Monoclinic NbSn2S4Se2 from first principles

The starting structure is that of SnS2 (P-3m1), with 1/3 of the Sn replaced by Nb and 1/3 of the S replaced by Se in one ordered arrangement.

How was it computed?
The geometry is from PBE+D3(BJ) (GPAW, 550 eV cutoff) under symmetry constraints.

Computing times, on virtual CPUs of a shared server
Method | k-points | One run
PBE+D3(BJ) (GPAW) | 9×6×9 | 5.8 min on 8 CPUs
r2SCAN (VASP) | 9×6×9 | not given
One run is the wall time to compute the 9-atom cell from scratch, at fixed geometry with those k-points, plus any analysis of its bands, orbitals and charges, which differs between methods.

The density of states is a broadened average over interpolated bands, and can be 20% or more from the value at the Fermi level itself. The formation energy's elemental references include the S8 molecule.

What does the calculation predict?
Formation energy (eV/atom): PBE+D3(BJ) gives −0.618
Volume per atom (Å³): PBE+D3(BJ) gives 22.79
Density of states at E_F (states/eV per atom): PBE+D3(BJ) gives 0.23

It has no band gap in PBE+D3(BJ).

Where are the atoms?
Monoclinic, Cm (No. 8), with a = 19.594 Å, b = 3.608 Å, c = 5.805 Å, β = 91.1°
S 2a (0.8997, 0, 0.760), 2a (0.4450, 0, 0.261), 2a (0.2231, 0, 0.724), 2a (0.1070, 0, 0.240)
Se 2a (0.7788, 0, 0.264), 2a (0.5464, 0, 0.749)
Nb 2a (0.9998, 0, 0.049)
Sn 2a (0.3332, 0, 0.979), 2a (0.6670, 0, 0.975)